Relaxed structures: Sb2SSeTe

One point defect at a time was put into a sheet of Sb2SSeTe: S vacancy; Se-on-Sb antisite (next to 3 S and 3 Se); Se vacancy. The perfect cell has 35 atoms. Its lattice was held, and the atoms relaxed.

A sheet of Sb2SSeTe, relaxed in PBEsol (VASP):
35
Lattice="10.0835 3.493 0 -8.0668 6.9861 0 0 0 19.8545" pbc="T T F"
Te 2.017 1.164 6.51
Te -4.033 4.657 6.51
Te 0 4.657 6.51
Te 4.033 4.657 6.51
Te 8.067 4.657 6.51
Te -2.017 8.15 6.51
Te 2.017 8.15 6.51
Sb 0 2.329 8.322
Sb 4.033 2.329 8.322
Sb -6.05 5.822 8.322
Sb -2.017 5.822 8.322
Sb 2.017 5.822 8.322
Sb 6.05 5.822 8.322
Sb 0 9.315 8.322
Se 0 0 10.155
Se -2.017 3.493 10.155
Se 2.017 3.493 10.155
Se 6.05 3.493 10.155
Se -4.033 6.986 10.155
Se 0 6.986 10.155
Se 4.033 6.986 10.155
Sb 2.017 1.164 12.018
Sb -4.033 4.657 12.018
Sb 0 4.657 12.018
Sb 4.033 4.657 12.018
Sb 8.067 4.657 12.018
Sb -2.017 8.15 12.018
Sb 2.017 8.15 12.018
S 0 2.329 13.33
S 4.033 2.329 13.33
S -6.05 5.822 13.33
S -2.017 5.822 13.33
S 2.017 5.822 13.33
S 6.05 5.822 13.33
S 0 9.315 13.33

A neutral S vacancy in a sheet of Sb2SSeTe, 35-atom cell, relaxed in PBEsol (VASP):
34
Lattice="10.0835 3.493 0 -8.0668 6.9861 0 0 0 19.8545" pbc="T T F"
Te 2.019 1.157 6.516
Te -4.042 4.674 6.52
Te 0.005 4.663 6.516
Te 4.052 4.656 6.52
Te 8.06 4.659 6.516
Te 2.007 8.135 6.52
Te -2.017 8.15 6.569
Sb 0 2.329 8.293
Sb -6.058 5.832 8.312
Sb 2.012 5.81 8.312
Sb 6.063 5.823 8.312
Sb 4.05 2.354 8.36
Sb -2.047 5.823 8.36
Sb 0.014 9.288 8.36
Se 0 0.022 10.166
Se -1.997 3.482 10.166
Se 1.998 3.482 10.166
Se 6.061 3.514 10.161
Se -4.057 6.986 10.161
Se 0.012 6.966 10.161
Se 4.033 6.986 10.169
Sb 1.979 1.184 12.029
Sb -4.014 4.634 12.004
Sb 0.002 4.614 12.029
Sb 4.004 4.653 12.004
Sb 8.103 4.68 12.029
Sb -2.017 8.15 11.992
Sb 2.028 8.179 12.004
S 4.013 2.28 13.293
S -6.047 5.845 13.294
S -1.965 5.828 13.293
S 1.995 5.813 13.294
S 6.069 5.808 13.294
S -0.032 9.357 13.293

A neutral Se-on-Sb antisite (next to 3 S and 3 Se) in a sheet of Sb2SSeTe, 35-atom cell, spin-polarized, relaxed in PBEsol (VASP):
35
Lattice="10.0835 3.493 0 -8.0668 6.9861 0 0 0 19.8545" pbc="T T F"
Te 2.016 1.19 6.529
Te -0.071 4.645 6.507
Te 4.042 4.633 6.477
Te -4.069 4.68 6.531
Te 8.071 4.679 6.503
Te -1.995 8.141 6.541
Te 2.024 8.251 6.466
Sb 1.992 5.771 8.188
Sb 4.012 2.293 8.301
Sb 6.073 5.841 8.291
Sb -6.079 5.855 8.337
Sb 0.053 9.353 8.324
Sb -0.034 2.348 8.395
Sb -2.091 5.846 8.396
Se 2.007 3.615 10.011
Se -2.043 3.441 10.121
Se 4.03 7.017 10.149
Se 0.006 0.043 10.172
Se 6.086 3.482 10.213
Se -4.069 6.99 10.18
Se -0.051 7.029 10.178
Sb 7.974 4.508 11.934
Sb -4.199 4.568 12.046
Sb 0.016 4.707 11.959
Sb 3.962 4.691 11.966
Sb -1.936 7.989 11.972
Sb 2.115 8.165 12.063
Se 1.988 1.572 12.393
S 5.949 5.688 13.29
S -1.874 5.789 13.326
S 1.974 5.829 13.301
S -0.01 9.274 13.305
S 0.246 2.482 13.404
S 3.75 2.468 13.399
S -6.05 5.373 13.511

A neutral Se vacancy in a sheet of Sb2SSeTe, 35-atom cell, relaxed in PBEsol (VASP):
34
Lattice="10.0835 3.493 0 -8.0668 6.9861 0 0 0 19.8545" pbc="T T F"
Te 2.06 1.183 6.461
Te 8.029 4.686 6.461
Te 2.011 8.104 6.461
Te -4.02 4.636 6.572
Te 0.012 4.68 6.572
Te 4.033 4.657 6.6
Te -2.042 8.15 6.572
Sb 0.003 2.038 8.249
Sb -6.304 5.964 8.249
Sb 0.25 9.463 8.249
Sb -2.017 5.822 8.34
Sb 4.102 2.318 8.378
Sb 1.973 5.768 8.378
Sb 6.025 5.886 8.378
Se 6 3.44 10.162
Se -1.95 3.532 10.211
Se 1.996 3.563 10.162
Se -4.033 6.909 10.211
Se -0.067 7.025 10.211
Se 4.105 6.969 10.162
Sb 4.033 4.657 11.786
Sb -3.883 4.551 11.962
Sb 0.017 4.841 11.962
Sb -2.184 8.074 11.962
Sb 1.814 1.031 12.069
Sb 8.284 4.548 12.069
Sb 2.003 8.393 12.069
S 3.689 2.152 13.213
S 6.376 5.612 13.213
S 2.036 6.209 13.213
S -2.017 5.822 13.316
S -0.002 2.262 13.44
S -6.107 5.856 13.44
S 0.058 9.347 13.44
